Relaxed structures: AgInO2

In AgInO2, every Ag atom was replaced by K, Cu or Au. Each began in the structure of AgInO2, and the atoms and the lattice relaxed within its symmetry.

AgInO2 (R-3m), relaxed in LDA (SIESTA):
{"group": "R-3m", "cell": {"a": 3.257, "c": 18.742}, "sites": [["Ag", "3a", 0, 0, 0], ["In", "3b", 0, 0, 0.5], ["O", "6c", 0, 0, 0.1093]]}

KInO2 (R-3m), unstable to distortion according to a learned potential, relaxed in LDA (SIESTA):
{"group": "R-3m", "cell": {"a": 3.319, "c": 20.778}, "sites": [["In", "3b", 0, 0, 0.5], ["K", "3a", 0, 0, 0], ["O", "6c", 0, 0, 0.1138]]}

AuInO2 (R-3m), relaxed in LDA (SIESTA):
{"group": "R-3m", "cell": {"a": 3.277, "c": 18.509}, "sites": [["Au", "3a", 0, 0, 0], ["In", "3b", 0, 0, 0.5], ["O", "6c", 0, 0, 0.1098]]}

AuInO2 (R-3m), held on the lattice of AgInO2, relaxed in PBEsol (VASP):
{"group": "R-3m", "cell": {"a": 3.286, "c": 18.816}, "sites": [["Au", "3a", 0, 0, 0], ["In", "3b", 0, 0, 0.5], ["O", "6c", 0, 0, 0.1091]]}

AuInO2 (R-3m), held on the lattice of AgInO2, relaxed in LDA (SIESTA):
{"group": "R-3m", "cell": {"a": 3.257, "c": 18.742}, "sites": [["Au", "3a", 0, 0, 0], ["In", "3b", 0, 0, 0.5], ["O", "6c", 0, 0, 0.1092]]}
